Relaxed structures: MnFe2Pd4Ni5

Biaxial strain was applied to MnFe2Pd4Ni5 in the (100) plane. Positive strain is tensile. Indices refer to the conventional cell of the ordered crystal (Pmm2). On the tetragonal axes of the simpler crystal in which Ni and Pd aren't told apart, (100) is of the type {100}. The atoms and the rest of the lattice relaxed, so that the only stress is the imposed one.

MnFe2Pd4Ni5 (Pmm2), spin-polarized, relaxed in PBEsol (VASP):
{"group": "Pmm2", "cell": {"a": 3.683, "b": 3.69, "c": 10.836}, "sites": [["Fe", "1a", 0, 0, 0.0106], ["Fe", "1a", 0, 0, 0.3394], ["Mn", "1a", 0, 0, 0.6519], ["Ni", "1b", 0, 0.5, 0.484], ["Ni", "1c", 0.5, 0, 0.1738], ["Ni", "1c", 0.5, 0, 0.4841], ["Ni", "1d", 0.5, 0.5, 0.0115], ["Ni", "1d", 0.5, 0.5, 0.3362], ["Pd", "1b", 0, 0.5, 0.1741], ["Pd", "1b", 0, 0.5, 0.8413], ["Pd", "1c", 0.5, 0, 0.8409], ["Pd", "1d", 0.5, 0.5, 0.6522]]}

MnFe2Pd4Ni5 (Pmm2), -1.2% biaxial strain in the (100) plane, spin-polarized, relaxed in PBEsol (VASP):
{"group": "Pmm2", "cell": {"a": 3.646, "b": 3.734, "c": 10.706}, "sites": [["Fe", "1a", 0, 0, 0.6601], ["Fe", "1a", 0, 0, 0.9898], ["Mn", "1a", 0, 0, 0.3483], ["Ni", "1b", 0, 0.5, 0.5161], ["Ni", "1b", 0, 0.5, 0.8262], ["Ni", "1c", 0.5, 0, 0.5157], ["Ni", "1d", 0.5, 0.5, 0.6641], ["Ni", "1d", 0.5, 0.5, 0.988], ["Pd", "1b", 0, 0.5, 0.1587], ["Pd", "1c", 0.5, 0, 0.1592], ["Pd", "1c", 0.5, 0, 0.8258], ["Pd", "1d", 0.5, 0.5, 0.348]]}

MnFe2Pd4Ni5 (Pmm2), +1.2% biaxial strain in the (100) plane, spin-polarized, relaxed in PBEsol (VASP):
{"group": "Pmm2", "cell": {"a": 3.632, "b": 3.734, "c": 10.966}, "sites": [["Fe", "1a", 0, 0, 0.0108], ["Fe", "1a", 0, 0, 0.3389], ["Mn", "1a", 0, 0, 0.6521], ["Ni", "1b", 0, 0.5, 0.4839], ["Ni", "1c", 0.5, 0, 0.1737], ["Ni", "1c", 0.5, 0, 0.4842], ["Ni", "1d", 0.5, 0.5, 0.0111], ["Ni", "1d", 0.5, 0.5, 0.3365], ["Pd", "1b", 0, 0.5, 0.174], ["Pd", "1b", 0, 0.5, 0.8418], ["Pd", "1c", 0.5, 0, 0.8406], ["Pd", "1d", 0.5, 0.5, 0.6524]]}

MnFe2Pd4Ni5 (Pmm2), +2.4% biaxial strain in the (100) plane, spin-polarized, relaxed in PBEsol (VASP):
{"group": "Pmm2", "cell": {"a": 3.579, "b": 3.778, "c": 11.096}, "sites": [["Fe", "1a", 0, 0, 0.0111], ["Fe", "1a", 0, 0, 0.3384], ["Mn", "1a", 0, 0, 0.6524], ["Ni", "1b", 0, 0.5, 0.4839], ["Ni", "1c", 0.5, 0, 0.1736], ["Ni", "1c", 0.5, 0, 0.4844], ["Ni", "1d", 0.5, 0.5, 0.0107], ["Ni", "1d", 0.5, 0.5, 0.3368], ["Pd", "1b", 0, 0.5, 0.1739], ["Pd", "1b", 0, 0.5, 0.8422], ["Pd", "1c", 0.5, 0, 0.8402], ["Pd", "1d", 0.5, 0.5, 0.6525]]}

MnFe2Pd4Ni5 (Pmm2), +2.4% biaxial strain in the (100) plane, other dimensions held, spin-polarized, relaxed in PBEsol (VASP):
{"group": "Pmm2", "cell": {"a": 3.683, "b": 3.778, "c": 11.096}, "sites": [["Fe", "1a", 0, 0, 0.0107], ["Fe", "1a", 0, 0, 0.339], ["Mn", "1a", 0, 0, 0.6524], ["Ni", "1b", 0, 0.5, 0.4833], ["Ni", "1c", 0.5, 0, 0.1736], ["Ni", "1c", 0.5, 0, 0.4836], ["Ni", "1d", 0.5, 0.5, 0.0112], ["Ni", "1d", 0.5, 0.5, 0.3363], ["Pd", "1b", 0, 0.5, 0.1739], ["Pd", "1b", 0, 0.5, 0.8424], ["Pd", "1c", 0.5, 0, 0.8413], ["Pd", "1d", 0.5, 0.5, 0.6523]]}
